Relaxed structures: La6RhSb2

One point defect at a time was put into La6RhSb2: Sb vacancy; Rh interstitial; N interstitial. The perfect cell has 27 atoms. Its lattice was held, and the atoms relaxed.

La6RhSb2 (P31m), relaxed in r2SCAN:
{"group": "P31m", "cell": {"a": 8.749, "c": 4.228}, "sites": [["La", "3c", 0, 0.4137, 0], ["La", "3c", 0, 0.7617, 0.4996], ["Rh", "1a", 0, 0, 0.0018], ["Sb", "2b", "1/3", "2/3", 0.4997]]}

A neutral Sb vacancy in La6RhSb2 (P31m), 27-atom cell, relaxed in r2SCAN:
{"group": "R3", "cell": {"a": 15.153, "c": 12.683}, "sites": [["La", "9b", 0.0736, 0.584, 0.1572], ["La", "9b", 0.0774, 0.8238, 0.1656], ["La", "9b", 0.0805, 0.5859, 0.5076], ["La", "9b", 0.1926, 0.47, 0.0002], ["La", "9b", 0.1934, 0.0546, 0.0009], ["La", "9b", 0.1954, 0.4652, 0.3339], ["Rh", "9b", 0.0015, 0.6786, 0.6675], ["Sb", "3a", 0, 0, 0.1732], ["Sb", "3a", 0, 0, 0.8258], ["Sb", "9b", 0.0001, 0.3331, 0.1673]]}

A neutral Sb vacancy in La6RhSb2 (P31m), 27-atom cell, relaxed in PBEsol:
{"group": "R3", "cell": {"a": 14.938, "c": 12.311}, "sites": [["La", "9b", 0.0751, 0.583, 0.8308], ["La", "9b", 0.0789, 0.8265, 0.8332], ["La", "9b", 0.0816, 0.5847, 0.1681], ["La", "9b", 0.194, 0.4702, 0.668], ["La", "9b", 0.1942, 0.0562, 0.666], ["La", "9b", 0.1945, 0.4665, 0.0003], ["Rh", "9b", 0.0008, 0.6702, 0.3335], ["Sb", "3a", 0, 0, 0.4935], ["Sb", "3a", 0, 0, 0.839], ["Sb", "9b", 0.0002, 0.3326, 0.8336]]}

A neutral Rh interstitial in La6RhSb2 (P31m), 27-atom cell, relaxed in r2SCAN:
28
Lattice="4.3744 -7.5766 -4.2277 -8.7487 0 -4.2277 4.3744 7.5766 -4.2277" pbc="T T T"
La 1.045 -1.596 -10.419
La -1.891 -3.058 -8.519
La 3.779 0.216 -8.519
Rh -1.215 -0.369 -8.433
Rh 1.113 0.975 -8.433
La -1.53 2.864 -8.398
La -3.175 -5.636 -6.696
La 6.654 0.039 -6.696
La 1.026 -1.563 -6.543
Sb 0.138 -4.873 -6.41
Sb 4.336 -2.449 -6.41
Sb -4.246 2.674 -6.358
Sb -0.007 5.122 -6.358
Sb -4.358 -2.543 -6.259
Sb 4.567 2.61 -6.259
La -2.105 0.066 -5.906
La 1.181 1.963 -5.906
La 2.59 -4.271 -4.271
Rh -8.535 -0.156 -4.275
La -4.994 0.087 -4.258
La -1.764 3.269 -4.251
La 2.607 4.476 -4.258
La -1.828 -3.321 -4.162
Rh 0.232 -0.188 -4.213
La 3.975 0.03 -4.162
La -2.025 0.014 -2.167
La 1.185 1.868 -2.167
La 1.159 -1.793 -2.057

A neutral Rh interstitial in La6RhSb2 (P31m), 27-atom cell, relaxed in PBEsol:
28
Lattice="4.3121 -7.4688 -4.1038 -8.6242 0 -4.1038 4.3121 7.4688 -4.1038" pbc="T T T"
La 1.034 -1.579 -10.129
La -1.842 -3.03 -8.269
La 3.728 0.185 -8.269
Rh -1.197 -0.366 -8.189
Rh 1.099 0.959 -8.189
La -1.501 2.812 -8.168
La -3.111 -5.522 -6.544
La 6.52 0.039 -6.543
La 1.022 -1.558 -6.313
Sb 0.145 -4.81 -6.218
Sb 4.275 -2.425 -6.218
Sb -4.169 2.637 -6.179
Sb -0.016 5.034 -6.179
Sb -4.282 -2.502 -6.076
Sb 4.491 2.563 -6.076
La -2.11 0.062 -5.709
La 1.184 1.964 -5.708
Rh -8.455 -0.082 -4.193
La 2.591 -4.276 -4.135
La -4.933 0.084 -4.133
La -1.709 3.171 -4.117
La 2.576 4.42 -4.133
La -1.792 -3.265 -4.047
Rh 0.169 -0.082 -4.027
La 3.906 0.025 -4.047
La -2.042 0.008 -2.081
La 1.196 1.878 -2.081
La 1.166 -1.808 -2.026

A neutral N interstitial in La6RhSb2 (P31m), 27-atom cell, relaxed in r2SCAN:
28
Lattice="4.3744 -7.5766 -4.2277 -8.7487 0 -4.2277 4.3744 7.5766 -4.2277" pbc="T T T"
La 1.01 -1.756 -10.293
La 1.01 1.756 -10.293
N 1.321 0 -8.459
La 3.722 0 -8.523
La -1.931 -3.011 -8.441
Rh -0.889 0 -8.443
La -1.931 3.011 -8.441
La 6.704 0 -6.672
La 1.016 -1.732 -6.591
La 1.016 1.732 -6.591
Sb -0.065 -4.976 -6.363
Sb 4.301 -2.531 -6.378
Sb 4.301 2.531 -6.378
Sb -0.065 4.976 -6.363
Sb -4.492 -2.573 -6.315
Sb -4.492 2.573 -6.315
La -2.108 0 -5.946
La 2.488 -4.412 -4.264
Rh 0.501 0 -4.317
La 2.488 4.412 -4.264
La -1.892 -3.128 -4.232
Rh -8.285 0 -4.155
La -5.213 0 -4.185
La 3.681 0 -4.234
La -1.892 3.128 -4.232
La 0.922 -1.801 -2.137
La 0.922 1.801 -2.137
La -2.145 0 -2.035

A neutral N interstitial in La6RhSb2 (P31m), 27-atom cell, relaxed in PBEsol:
28
Lattice="4.3121 -7.4688 -4.1038 -8.6242 0 -4.1038 4.3121 7.4688 -4.1038" pbc="T T T"
La 1.026 -1.726 -10.055
La 1.026 1.726 -10.055
La 3.642 0 -8.255
La -1.847 -2.953 -8.205
Rh -0.869 0 -8.207
N 1.248 0 -8.206
La -1.847 2.953 -8.205
La 6.517 0 -6.514
La 1.017 -1.703 -6.331
La 1.017 1.703 -6.331
Sb -0.038 -4.908 -6.173
Sb 4.259 -2.507 -6.173
Sb 4.259 2.507 -6.173
Sb -0.038 4.908 -6.173
Sb -4.367 -2.557 -6.132
Sb -4.367 2.557 -6.132
La -2.187 0 -5.77
La 2.499 -4.383 -4.127
La -1.816 -3.083 -4.091
Rh -8.458 0 -4.117
La -5.071 0 -4.08
Rh 0.106 0 -4.097
La 3.692 0 -4.099
La -1.816 3.083 -4.091
La 2.499 4.383 -4.127
La 1.02 -1.803 -2.063
La -2.125 0 -2.063
La 1.02 1.803 -2.063

A neutral N interstitial in La6RhSb2 (P31m), 27-atom cell, relaxed in r2SCAN+D3(BJ)-ATM:
28
Lattice="4.3519 -7.5378 -4.1973 -8.7039 0 -4.1973 4.3519 7.5378 -4.1973" pbc="T T T"
La 1.007 -1.751 -10.226
La 1.007 1.751 -10.226
La 3.708 0 -8.463
La -1.913 -2.99 -8.383
Rh -0.895 0 -8.382
N 1.306 0 -8.399
La -1.913 2.99 -8.383
La 6.657 0 -6.636
La 1.012 -1.726 -6.536
La 1.012 1.726 -6.536
Sb -0.061 -4.949 -6.319
Sb -4.463 -2.564 -6.274
Sb 4.278 -2.521 -6.329
Sb 4.278 2.521 -6.329
Sb -4.463 2.564 -6.274
Sb -0.061 4.949 -6.319
La -2.116 0 -5.885
Rh 0.449 0 -4.272
La 2.487 -4.41 -4.231
La -1.871 -3.102 -4.202
La -5.166 0 -4.158
La 3.675 0 -4.202
La -1.871 3.102 -4.202
La 2.487 4.41 -4.231
Rh -8.285 0 -4.136
La 0.928 -1.796 -2.119
La 0.928 1.796 -2.119
La -2.142 0 -2.029
